Relaxed structures: SrCa2TeO6

In SrCa2TeO6, every Ca atom was replaced by Mg, Zn or Cd. Each began in the structure of SrCa2TeO6, and the atoms and the lattice relaxed within its symmetry.

SrCa2TeO6 (R-3), relaxed in optPBE-vdW (VASP):
{"group": "R-3", "cell": {"a": 5.984, "c": 14.292}, "sites": [["Ca", "6c", 0, 0, 0.2769], ["O", "18f", 0.0168, 0.2724, 0.5818], ["Sr", "3a", 0, 0, 0], ["Te", "3b", 0, 0, 0.5]]}

SrCa2TeO6 (R-3), relaxed in r2SCAN+D4 (our DFT code):
{"group": "R-3", "cell": {"a": 5.908, "c": 14.061}, "sites": [["Ca", "6c", 0, 0, 0.2764], ["O", "18f", 0.0176, 0.2716, 0.5815], ["Sr", "3a", 0, 0, 0], ["Te", "3b", 0, 0, 0.5]]}

SrMg2TeO6 (R-3), relaxed in PBEsol (our DFT code):
{"group": "R-3", "cell": {"a": 5.568, "c": 14.204}, "sites": [["Mg", "6c", 0, 0, 0.2942], ["O", "18f", 0.0308, 0.2884, 0.4159], ["Sr", "3a", 0, 0, 0], ["Te", "3b", 0, 0, 0.5]]}

SrMg2TeO6 (R-3), relaxed in HSE06 (our DFT code):
{"group": "R-3", "cell": {"a": 5.554, "c": 14.176}, "sites": [["Mg", "6c", 0, 0, 0.2942], ["O", "18f", 0.0343, 0.746, 0.4168], ["Sr", "3a", 0, 0, 0], ["Te", "3b", 0, 0, 0.5]]}

SrZn2TeO6 (R-3), relaxed in PBEsol (our DFT code):
{"group": "R-3", "cell": {"a": 5.268, "c": 17.1}, "sites": [["O", "18f", 0.0142, 0.6989, 0.5629], ["Sr", "3a", 0, 0, 0], ["Te", "3b", 0, 0, 0.5], ["Zn", "6c", 0, 0, 0.189]]}

SrZn2TeO6 (R-3), relaxed in HSE06 (our DFT code):
{"group": "R-3", "cell": {"a": 5.272, "c": 17.152}, "sites": [["O", "18f", 0.0142, 0.3117, 0.562], ["Sr", "3a", 0, 0, 0], ["Te", "3b", 0, 0, 0.5], ["Zn", "6c", 0, 0, 0.1899]]}

SrCd2TeO6 (R-3), relaxed in PBEsol (our DFT code):
{"group": "R-3", "cell": {"a": 5.794, "c": 14.296}, "sites": [["Cd", "6c", 0, 0, 0.2751], ["O", "18f", 0.0047, 0.272, 0.581], ["Sr", "3a", 0, 0, 0], ["Te", "3b", 0, 0, 0.5]]}

SrCd2TeO6 (R-3), relaxed in optPBE-vdW (VASP):
{"group": "R-3", "cell": {"a": 5.891, "c": 14.504}, "sites": [["Cd", "6c", 0, 0, 0.2714], ["O", "18f", 0.0077, 0.273, 0.5804], ["Sr", "3a", 0, 0, 0], ["Te", "3b", 0, 0, 0.5]]}

SrCd2TeO6 (R-3), relaxed in r2SCAN+D4 (our DFT code):
{"group": "R-3", "cell": {"a": 5.795, "c": 14.236}, "sites": [["Cd", "6c", 0, 0, 0.2735], ["O", "18f", 0.0051, 0.7343, 0.5804], ["Sr", "3a", 0, 0, 0], ["Te", "3b", 0, 0, 0.5]]}

SrCd2TeO6 (R-3), relaxed in HSE06 (our DFT code):
{"group": "R-3", "cell": {"a": 5.798, "c": 14.319}, "sites": [["Cd", "6c", 0, 0, 0.2746], ["O", "18f", 0.0033, 0.2687, 0.5799], ["Sr", "3a", 0, 0, 0], ["Te", "3b", 0, 0, 0.5]]}
